Relaxed structures: Li16Nb2N8O

In Li16Nb2N8O, one Li atom in 16 (next to 5 Li and 4 N) was replaced by Na or Pb. All runs used one cell of 27 atoms, in which the atoms and the lattice relaxed.

Na substituting for Li (next to 5 Li and 4 N) in Li16Nb2N8O (R-3), 1 in 16, relaxed in PBE (VASP):
27
Lattice="6.0148 -0.0778 0.0288 -2.94 -5.2333 0.0148 -0.0857 3.5625 -8.6245" pbc="T T T"
N -0.058 0.042 -8.44
Li 1.053 1.904 -8.06
Li 1.028 -1.889 -7.959
Li 3.802 0.03 -7.981
Li 3.035 -1.792 -6.657
Nb -0.023 0.079 -6.478
Li 2.88 1.754 -6.497
N 0.839 1.761 -5.997
N 0.899 -1.551 -5.788
N 4.137 0.018 -5.78
Li -1.197 -1.776 -4.99
Li 4.836 2.013 -5.014
Li 2.339 -0.342 -4.933
Na 1.047 1.441 -3.753
Li 0.768 -1.667 -3.556
Li 4.202 0.158 -3.542
N -1.104 -1.669 -2.755
N 2.007 -3.354 -2.733
N 2.149 -0.203 -2.712
Nb 3.04 -1.803 -2.089
Li 0.058 -3.484 -2.042
Li -0.025 -0.047 -1.944
Li 1.926 -3.676 -0.575
Li -0.836 -1.774 -0.562
Li 1.957 0.136 -0.598
N 3.047 -1.816 -0.12
O 3.068 -5.302 0.031

Pb substituting for Li (next to 5 Li and 4 N) in Li16Nb2N8O (R-3), 1 in 16, spin-polarized, relaxed in PBE (VASP):
27
Lattice="5.9125 0.0038 -0.2824 -2.9611 -5.0301 -0.0962 0.5277 2.8241 -10.7678" pbc="T T T"
N 0.513 -0.533 -10.716
Li 4.313 -0.528 -10.466
Li 4.568 2.648 -10.311
Li 1.637 1.24 -10.249
Li 3.583 -2.314 -9.031
Li 3.57 1.059 -8.812
Nb 0.601 -0.627 -8.731
N 1.574 -2.243 -8.245
N 1.593 0.922 -8.094
N -1.221 -0.65 -8.011
Li 2.879 -0.714 -7.377
Li 5.453 1.181 -7.352
Li -0.415 -2.586 -7.237
Pb -1.776 -3.349 -4.512
Li 3.964 0.419 -3.883
Li 0.568 -1.57 -3.778
N 4.674 -1.568 -3.144
N 1.789 -3.123 -2.903
N 1.875 0.041 -2.905
Nb 2.841 -1.598 -2.382
Li -0.125 -3.28 -2.156
Li -0.066 0.161 -2.045
Li 1.819 -3.45 -0.808
Li -1.082 -4.866 -0.715
Li -0.849 -1.654 -0.604
N 2.947 -1.648 -0.438
O 0.002 0 0
